Crystal record: NaLiRu2O6 (C2)

This crystal was modelled from LiRuO3 (C2/m) by replacing 50% of the Li by Na in an ordered pattern.

How was it computed?
VASP relaxed the cell in r2SCAN, with PBE PAW potentials (Li_sv, O, Na_pv, Ru_pv), a 520 eV cutoff, Gaussian smearing of 0.1 eV. That geometry also served for RPA@r2SCAN (VASP). A copy was also relaxed with the machine-learned potential MACE-MPA-0 and N12 (VASP).

Computing times, on virtual CPUs of a shared AMD EPYC server
Method | k-points | One run
r2SCAN (VASP) | 7×7×6 | not given
N12 (VASP) | 7×7×6 | not given
TPSS (VASP) | 7×7×6 | not given
HSE06 (VASP) | 6×6×6 | not given
RPA@r2SCAN (VASP) | n/a | not given
MACE-MPA-0 | n/a | under 1 s on 1 CPU
PBEsol+DMFT (w2dynamics) | 8×8×6 | 25 min on 8 CPUs
One run is the wall time to compute the 10-atom cell from scratch, at fixed geometry with those k-points, plus any analysis of its bands, orbitals and charges, which differs between methods. HSE06 (VASP) takes its exact exchange from every second k-point along each axis. The RPA's time for a cell covers about twenty starts of its program, on the primitive cell and several k-meshes, which count as one run. DMFT's k-points and times are for primitive cells, which can have fewer atoms, and one run covers its bands and all the iterations of its loop.

The RPA's numerical error is about 5 meV per atom in a crystal with a clear gap and 15 in one without, or at times three times that, so it doesn't resolve smaller differences. N12 is a nonseparable gradient functional of the Minnesota family, fitted to molecules and solids. The density of states is a broadened average over interpolated bands, and can be 20% or more from the value at the Fermi level itself. The k-mesh alone can make changes of about 3% in the density of states, so its trend here is hardly resolved.

Where are the atoms?
Monoclinic, C2 (No. 5), with a = 5.040 Å, b = 8.572 Å, c = 5.257 Å, β = 103.2°
Na 2a (0, 0.156, 0)
Li 2a (0, 0.837, 0)
O 4c (0.201, 0.497, 0.753), 4c (0.235, 0.191, 0.699), 4c (0.277, 0.315, 0.300)
Ru 2b (0, 0.354, 1/2), 2b (0, 0.646, 1/2)

What is known of its stability?
At 0 K, MACE-MPA-0 finds almost no stiffness against one strain.

What does the calculation predict?
Property | Method and value
Formation energy (eV/atom) | r2SCAN gives −1.355, RPA@r2SCAN gives −1.186, MACE-MPA-0 gives −1.339, N12 gives −1.125
Volume per atom (Å³) | r2SCAN gives 11.06, MACE-MPA-0 gives 12.91, N12 gives 11.10
Density of states within 0.4 eV of E_F (states/eV per atom) | r2SCAN gives 0.45, N12 gives 0.50

It has no band gap in r2SCAN, and the states at the Fermi level are mainly Ru d and O p. Dynamical mean-field theory (PBEsol+DMFT in w2dynamics; U = 4.8 eV and J = 0.62 eV on Ru d; a static U of 8 eV on O p) describes the paramagnet at 600 K. Such results depend on U and J, and some true Mott insulators stay metals. The paramagnet is a Fermi liquid. It has a mass enhancement of 1.4 and no large unscreened d moment.